Computed properties of TiIr4Ge3 (I4/mmm)

This crystal was modelled from TiRu4Ge3 (I4/mmm) by replacing Ru by Ir.

Method
Our DFT code relaxed the cell in r2SCAN, with our DFT code's soft PAW datasets, plane waves to 500 eV, Gaussian smearing of 0.1 eV. A copy was also relaxed with the hybrid HSE06 (our DFT code) and PBEsol (our DFT code).

Computing times, on virtual CPUs of a shared AMD EPYC server
Method | k-points | One run
r2SCAN (our DFT code) | 9×9×9 | 57 s on 1 CPU
r2SCAN (VASP) | 9×9×9 | not given
PBEsol (our DFT code) | 9×9×9 | 40 s on 1 CPU
r2SCAN (our DFT code, second run) | 9×9×9 | 35 s on 1 CPU
HISS (our DFT code) | 7×7×7 | 38 s on 6 CPUs
HSE06 (our DFT code) | 7×7×7 | 38 s on 6 CPUs
One run is the wall time to compute the 8-atom cell from scratch, at fixed geometry with those k-points, plus any analysis of its bands, orbitals and charges, which differs between methods.

A machine-learned potential finds that this structure, once disturbed, distorts and gains at least 120 meV per atom. HSE06 tends to make a metal's bands too wide and its moments too large, so a GGA is often nearer to measurement. The density of states is a broadened average over interpolated bands, and can be 20% or more from the value at the Fermi level itself.

Structure
The crystal is tetragonal (I4/mmm). Its primitive cell in JSON:
{"lattice_angstrom": [[-4.5197, 0.0, 0.0], [0.0, 4.5197, 0.0], [2.2599, -2.2599, -5.7208]], "species": ["Ti", "Ge", "Ge", "Ge", "Ir", "Ir", "Ir", "Ir"], "fractional": [[0.0, 0.0, 0.0], [0.5, 0.5, 0.0], [0.7528, 0.7528, 0.5057], [0.2472, 0.2472, 0.4943], [0.8758, 0.3758, 0.7516], [0.1242, 0.6242, 0.2484], [0.3758, 0.8758, 0.7516], [0.6242, 0.1242, 0.2484]]}

Properties
Property | Method and value
Formation energy (eV/atom) | r2SCAN gives −0.186, HSE06 gives −0.316, PBEsol gives −0.229
Volume per atom (Å³) | r2SCAN gives 14.61, HSE06 gives 14.44, PBEsol gives 14.46
Density of states at E_F (states/eV per atom) | r2SCAN gives 0.78, HSE06 gives 0.53, PBEsol gives 0.86
Highest phonon at Γ (cm⁻¹) | HSE06 gives 270, PBEsol gives 249

It has no band gap in r2SCAN, and the states at the Fermi level are mainly Ir d. It has none in HISS or HSE06 either.

Stability
At 0 K, r2SCAN finds a vibration that is very soft or unstable.